Relaxed structures: HfTi3Si2Ge2

A uniaxial stress strained HfTi3Si2Ge2 along [100]. Positive strain is tensile. Indices refer to the conventional cell of the ordered crystal (Pm). The atoms and the rest of the lattice relaxed, so that the only stress is the imposed one.

HfTi3Si2Ge2 (Pm), -2% uniaxial strain along [100], relaxed in PBEsol (GPAW):
{"group": "Pm", "cell": {"a": 4.999, "b": 3.723, "c": 6.685, "beta": 90.43}, "sites": [["Ge", "1a", 0.5443, 0, 0.7833], ["Ge", "1b", 0.0482, 0.5, 0.21], ["Hf", "1b", 0.5637, 0.5, 0.0716], ["Si", "1a", 0.3499, 0, 0.306], ["Si", "1b", 0.8595, 0.5, 0.7018], ["Ti", "1a", 0.0663, 0, 0.927], ["Ti", "1a", 0.8307, 0, 0.4329], ["Ti", "1b", 0.3313, 0.5, 0.5674]]}

HfTi3Si2Ge2 (Pm), -1% uniaxial strain along [100], relaxed in PBEsol (GPAW):
{"group": "Pm", "cell": {"a": 5.05, "b": 3.714, "c": 6.665, "beta": 90.4}, "sites": [["Ge", "1a", 0.5455, 0, 0.7842], ["Ge", "1b", 0.0495, 0.5, 0.2085], ["Hf", "1b", 0.5652, 0.5, 0.074], ["Si", "1a", 0.349, 0, 0.3072], ["Si", "1b", 0.8584, 0.5, 0.7008], ["Ti", "1a", 0.0675, 0, 0.9248], ["Ti", "1a", 0.8295, 0, 0.4311], ["Ti", "1b", 0.3295, 0.5, 0.5694]]}

HfTi3Si2Ge2 (Pm), +1% uniaxial strain along [100], relaxed in PBEsol (GPAW):
{"group": "Pm", "cell": {"a": 5.152, "b": 3.697, "c": 6.631, "beta": 90.37}, "sites": [["Ge", "1a", 0.5473, 0, 0.7852], ["Ge", "1b", 0.0515, 0.5, 0.206], ["Hf", "1b", 0.5678, 0.5, 0.078], ["Si", "1a", 0.3474, 0, 0.309], ["Si", "1b", 0.8568, 0.5, 0.6996], ["Ti", "1a", 0.07, 0, 0.9212], ["Ti", "1a", 0.8272, 0, 0.4281], ["Ti", "1b", 0.326, 0.5, 0.5728]]}

HfTi3Si2Ge2 (Pm), +2% uniaxial strain along [100], relaxed in PBEsol (GPAW):
{"group": "Pm", "cell": {"a": 5.203, "b": 3.688, "c": 6.616, "beta": 90.35}, "sites": [["Ge", "1a", 0.548, 0, 0.7855], ["Ge", "1b", 0.0522, 0.5, 0.2051], ["Hf", "1b", 0.5691, 0.5, 0.0797], ["Si", "1a", 0.3468, 0, 0.3097], ["Si", "1b", 0.8562, 0.5, 0.6992], ["Ti", "1a", 0.0712, 0, 0.9196], ["Ti", "1a", 0.8262, 0, 0.4269], ["Ti", "1b", 0.3242, 0.5, 0.5742]]}

HfTi3Si2Ge2 (Pm), +2% uniaxial strain along [100], other dimensions held, relaxed in PBEsol (GPAW):
{"group": "Pm", "cell": {"a": 5.203, "b": 3.706, "c": 6.647, "beta": 90.4}, "sites": [["Ge", "1a", 0.5477, 0, 0.7856], ["Ge", "1b", 0.0519, 0.5, 0.2054], ["Hf", "1b", 0.5685, 0.5, 0.0791], ["Si", "1a", 0.3472, 0, 0.3094], ["Si", "1b", 0.8565, 0.5, 0.6994], ["Ti", "1a", 0.0706, 0, 0.9202], ["Ti", "1a", 0.8267, 0, 0.4275], ["Ti", "1b", 0.325, 0.5, 0.5736]]}
